Computed properties of Li2Cd2Ti (P4/m)

This crystal was derived from Au4Ag (I4/m) by replacing Au by Li, then making a 1 + 1 superlattice of Li and Cd (001) planes, then replacing Ag by Ti.

The geometry is from PBEsol (VASP, 520 eV cutoff) under symmetry constraints. Single-point runs followed with LDA (GPAW). Values from the machine-learned potential SevenNet-0 and r2SCAN (GPAW) follow a separate relaxation.

Computing times, on virtual CPUs of a shared Intel Xeon server
Method | k-points | One run
PBEsol (VASP) | 8×5×5 | not given
LDA (GPAW) | 8×5×5 | 6.7 min on 2 CPUs
r2SCAN (GPAW) | 8×5×5 | 5.4 min on 8 CPUs
SevenNet-0 | n/a | under 1 s on 1 CPU
PBEsol+DMFT (w2dynamics) | 12×4×4 | not given
One run is the wall time to compute the 10-atom cell from scratch, at fixed geometry with those k-points, plus any analysis of its bands, orbitals and charges, which differs between methods. DMFT's k-points and times are for primitive cells, which can have fewer atoms, and one run covers its bands and all the iterations of its loop.

The cell's proportions changed by 38% as it relaxed. A machine-learned potential finds that this structure, once disturbed, distorts and gains at least 31 meV per atom. The density of states is a broadened average over interpolated bands, and can be 20% or more from the value at the Fermi level itself. The spins were started parallel, and another order may lie lower.

Property | Method and value
Formation energy (eV/atom) | PBEsol gives 0.012, SevenNet-0 gives −0.036
Spin moment per atom (μB) | PBEsol gives 0.30, r2SCAN gives 0.38, LDA gives 0.22
Volume per atom (Å³) | PBEsol gives 17.43, SevenNet-0 gives 17.89
Bulk modulus (GPa) | SevenNet-0 gives 36
Density of states within 0.4 eV of E_F (states/eV per atom) | PBEsol gives 0.70, r2SCAN gives 0.48, LDA gives 0.80

It has no band gap in PBEsol, and the states at the Fermi level are mainly Ti d. Dynamical mean-field theory (PBEsol+DMFT in w2dynamics; U = 3.7 eV and J = 0.57 eV on Ti d) describes the paramagnet at 600 K. Such results depend on U and J. The paramagnet is a bad metal, in which d electrons of Ti scatter too strongly to form quasiparticles, so it has no mass enhancement. It has unscreened d moments of up to 1.9 μB.

At 0 K, SevenNet-0 finds no imaginary vibration in a supercell of 40 atoms.

data_Li2Cd2Ti
_symmetry_space_group_name_H-M 'P4/m'
_symmetry_Int_Tables_number 83
_cell_length_a 7.579
_cell_length_b 7.579
_cell_length_c 3.034
_cell_angle_alpha 90
_cell_angle_beta 90
_cell_angle_gamma 90
loop_
_atom_site_label
_atom_site_fract_x
_atom_site_fract_y
_atom_site_fract_z
Ti1 0 0 0
Ti2 0.5 0.5 0.5
Cd1 0.2018 0.3666 0
Li1 0.3327 0.1025 0.5